Computed properties of SnSi11 (Cm)

SnSi11 was built from GeSi11 (Cm; itself made from Si by substitution) by replacing Ge by Sn.

Method
Structure relaxed by PBE in the program VASP. Also run on that structure: the hybrid HSE06@PBE (GPAW) and r2SCAN (GPAW). Relaxed separately: the machine-learned potential PET-OMat-S.

Computing times, on virtual CPUs of a shared server
Method | k-points | One run
PBE (VASP) | 9×9×3 | not given
r2SCAN (GPAW) | 9×9×3 | 21 min on 8 CPUs
HSE06@PBE (GPAW) | 5×5×2 | 3.6 min on 8 CPUs
PET-OMat-S | n/a | under 1 s on 1 CPU
One run is the wall time to compute the 12-atom cell from scratch, at fixed geometry with those k-points, plus any analysis of its bands, orbitals and charges, which differs between methods.

Structure
Monoclinic, Cm (No. 8), with a = 13.038 Å, b = 3.929 Å, c = 11.145 Å, β = 115.3°
Si 2a (0.4984, 0, 0.3731), 2a (0.9990, 0, 0.2498), 2a (0.1800, 0, 0.7051), 2a (0.6676, 0, 0.5774), 2a (0.5017, 0, 0.8945), 2a (0.8305, 0, 0.0440), 2a (0.3330, 0, 0.9222), 2a (0.1652, 0, 0.2091), 2a (0.6685, 0, 0.0909), 2a (0.8245, 0, 0.5249), 2a (0.3309, 0, 0.4095)
Sn 2a (0.0007, 0, 0.7495)

Stability
At 0 K, PET-OMat-S finds no imaginary vibration in a supercell of 48 atoms. In PBE it is unstable against its elements.

Properties
Property | Method and value
Band gap (eV) | PBE gives 0.34, HSE06@PBE gives 0.87, r2SCAN gives 0.52
Formation energy (eV/atom) | PBE gives 0.049, PET-OMat-S gives 0.049
Volume per atom (Å³) | PBE gives 21.51, PET-OMat-S gives 21.46
Bulk modulus (GPa) | PET-OMat-S gives 80
Harmonic-mean hole mass (m_e) | PBE gives 0.21, r2SCAN gives 0.21

In PBE the gap is indirect; the valence edge is mainly Si p and Sn p; the conduction edge is mainly Si s and Si p.